Relaxed structures: Zr2Sn2S5Se3

In Zr2Sn2S5Se3 at 2 GPa, every Zr atom was replaced by Ti or Ge. Each began in the structure of Zr2Sn2S5Se3, and the atoms and the lattice relaxed at 2 GPa within its symmetry.

Zr2Sn2S5Se3 (P3m1), at 2 GPa, relaxed in SCAN+rVV10 (VASP):
{"group": "P3m1", "cell": {"a": 3.688, "c": 23.186}, "sites": [["S", "1b", "1/3", "2/3", 0.5609], ["S", "1b", "1/3", "2/3", 0.8173], ["S", "1c", "2/3", "1/3", 0.1865], ["S", "1c", "2/3", "1/3", 0.4363], ["S", "1c", "2/3", "1/3", 0.9355], ["Se", "1b", "1/3", "2/3", 0.0658], ["Se", "1b", "1/3", "2/3", 0.3169], ["Se", "1c", "2/3", "1/3", 0.6853], ["Sn", "1a", 0, 0, 0.4986], ["Sn", "1a", 0, 0, 0.7546], ["Zr", "1a", 0, 0, 0.2467], ["Zr", "1a", 0, 0, 0.9957]]}

Ti2Sn2S5Se3 (P3m1), at 2 GPa, relaxed in HSE06+D3 (VASP):
{"group": "P3m1", "cell": {"a": 3.555, "c": 23.162}, "sites": [["S", "1b", "1/3", "2/3", 0.5603], ["S", "1b", "1/3", "2/3", 0.8215], ["S", "1c", "2/3", "1/3", 0.187], ["S", "1c", "2/3", "1/3", 0.4329], ["S", "1c", "2/3", "1/3", 0.9433], ["Se", "1b", "1/3", "2/3", 0.0646], ["Se", "1b", "1/3", "2/3", 0.3084], ["Se", "1c", "2/3", "1/3", 0.6871], ["Sn", "1a", 0, 0, 0.4965], ["Sn", "1a", 0, 0, 0.7576], ["Ti", "1a", 0, 0, 0.2423], ["Ti", "1a", 0, 0, 0.9985]]}

Ti2Sn2S5Se3 (P3m1), at 2 GPa, relaxed in rev-vdW-DF2 (Quantum ESPRESSO):
{"group": "P3m1", "cell": {"a": 3.577, "c": 22.858}, "sites": [["S", "1b", "1/3", "2/3", 0.5622], ["S", "1b", "1/3", "2/3", 0.8248], ["S", "1c", "2/3", "1/3", 0.1856], ["S", "1c", "2/3", "1/3", 0.4294], ["S", "1c", "2/3", "1/3", 0.9422], ["Se", "1b", "1/3", "2/3", 0.0667], ["Se", "1b", "1/3", "2/3", 0.3101], ["Se", "1c", "2/3", "1/3", 0.685], ["Sn", "1a", 0, 0, 0.4958], ["Sn", "1a", 0, 0, 0.7583], ["Ti", "1a", 0, 0, 0.2417], ["Ti", "1a", 0, 0, 0.9982]]}

Ti2Sn2S5Se3 (P3m1), at 2 GPa, relaxed in r2SCAN+D3(BJ) (VASP):
{"group": "P3m1", "cell": {"a": 3.572, "c": 22.939}, "sites": [["S", "1b", "1/3", "2/3", 0.5608], ["S", "1b", "1/3", "2/3", 0.823], ["S", "1c", "2/3", "1/3", 0.1861], ["S", "1c", "2/3", "1/3", 0.4314], ["S", "1c", "2/3", "1/3", 0.9428], ["Se", "1b", "1/3", "2/3", 0.0656], ["Se", "1b", "1/3", "2/3", 0.309], ["Se", "1c", "2/3", "1/3", 0.6866], ["Sn", "1a", 0, 0, 0.496], ["Sn", "1a", 0, 0, 0.7581], ["Ti", "1a", 0, 0, 0.242], ["Ti", "1a", 0, 0, 0.9985]]}

Ge2Sn2S5Se3 (P3m1), at 2 GPa, relaxed in HSE06+D3 (VASP):
{"group": "P3m1", "cell": {"a": 3.564, "c": 23.204}, "sites": [["Ge", "1a", 0, 0, 0.0001], ["Ge", "1a", 0, 0, 0.2437], ["S", "1b", "1/3", "2/3", 0.5603], ["S", "1b", "1/3", "2/3", 0.8212], ["S", "1c", "2/3", "1/3", 0.1867], ["S", "1c", "2/3", "1/3", 0.4334], ["S", "1c", "2/3", "1/3", 0.9432], ["Se", "1b", "1/3", "2/3", 0.0631], ["Se", "1b", "1/3", "2/3", 0.3067], ["Se", "1c", "2/3", "1/3", 0.6871], ["Sn", "1a", 0, 0, 0.4969], ["Sn", "1a", 0, 0, 0.7576]]}

Ge2Sn2S5Se3 (P3m1), at 2 GPa, relaxed in rev-vdW-DF2 (Quantum ESPRESSO):
{"group": "P3m1", "cell": {"a": 3.617, "c": 22.622}, "sites": [["Ge", "1a", 0, 0, 0.0014], ["Ge", "1a", 0, 0, 0.2413], ["S", "1b", "1/3", "2/3", 0.5627], ["S", "1b", "1/3", "2/3", 0.8261], ["S", "1c", "2/3", "1/3", 0.1809], ["S", "1c", "2/3", "1/3", 0.4298], ["S", "1c", "2/3", "1/3", 0.9413], ["Se", "1b", "1/3", "2/3", 0.0674], ["Se", "1b", "1/3", "2/3", 0.3073], ["Se", "1c", "2/3", "1/3", 0.686], ["Sn", "1a", 0, 0, 0.4963], ["Sn", "1a", 0, 0, 0.7595]]}

Ge2Sn2S5Se3 (P3m1), at 2 GPa, relaxed in r2SCAN+D3(BJ) (VASP):
{"group": "P3m1", "cell": {"a": 3.579, "c": 23.002}, "sites": [["Ge", "1a", 0, 0, 0], ["Ge", "1a", 0, 0, 0.2433], ["S", "1b", "1/3", "2/3", 0.5614], ["S", "1b", "1/3", "2/3", 0.8226], ["S", "1c", "2/3", "1/3", 0.1851], ["S", "1c", "2/3", "1/3", 0.4325], ["S", "1c", "2/3", "1/3", 0.942], ["Se", "1b", "1/3", "2/3", 0.064], ["Se", "1b", "1/3", "2/3", 0.3073], ["Se", "1c", "2/3", "1/3", 0.6868], ["Sn", "1a", 0, 0, 0.497], ["Sn", "1a", 0, 0, 0.7581]]}

Ge2Sn2S5Se3 (P3m1), at 2 GPa, relaxed in SCAN+rVV10 (VASP):
{"group": "P3m1", "cell": {"a": 3.587, "c": 23.109}, "sites": [["Ge", "1a", 0, 0, 0.2434], ["Ge", "1a", 0, 0, 0.9987], ["S", "1b", "1/3", "2/3", 0.5625], ["S", "1b", "1/3", "2/3", 0.8219], ["S", "1c", "2/3", "1/3", 0.1851], ["S", "1c", "2/3", "1/3", 0.4345], ["S", "1c", "2/3", "1/3", 0.9407], ["Se", "1b", "1/3", "2/3", 0.0625], ["Se", "1b", "1/3", "2/3", 0.3072], ["Se", "1c", "2/3", "1/3", 0.6868], ["Sn", "1a", 0, 0, 0.4987], ["Sn", "1a", 0, 0, 0.7578]]}
